Relaxed structures: PdWO4

Sheets with different numbers of (010) layers were taken from layered PdWO4, stacked as in the bulk. Indices refer to the conventional cell of the ordered crystal (Cmmm). Each sheet stands free in vacuum, and its atoms and in-plane lattice relaxed.

A sheet of PdWO4 (Cmmm), 1 layer, unstable to distortion according to a learned potential, relaxed in rev-vdW-DF2 (VASP):
6
Lattice="6.5373 0 0 0 2.9757 0 0 0 15.5189" pbc="T T F"
O 0 1.488 6.508
W 0 0 7.759
O 1.935 0 7.759
O 4.602 0 7.759
Pd 3.269 1.488 7.759
O 0 1.488 9.011

A sheet of PdWO4 (Cmmm), 2 layers, relaxed in rev-vdW-DF2 (VASP):
12
Lattice="6.5387 0 0 0 2.977 0 0 0 19.5411" pbc="T T F"
O 0 1.489 6.463
W 0 0 7.709
O 1.931 0 7.716
O 4.607 0 7.716
Pd 3.269 1.489 7.729
O 0 1.489 8.976
O 3.269 1.489 10.565
O 1.338 0 11.825
W 3.269 0 11.832
O 5.201 0 11.825
Pd 0 1.489 11.812
O 3.269 1.489 13.079
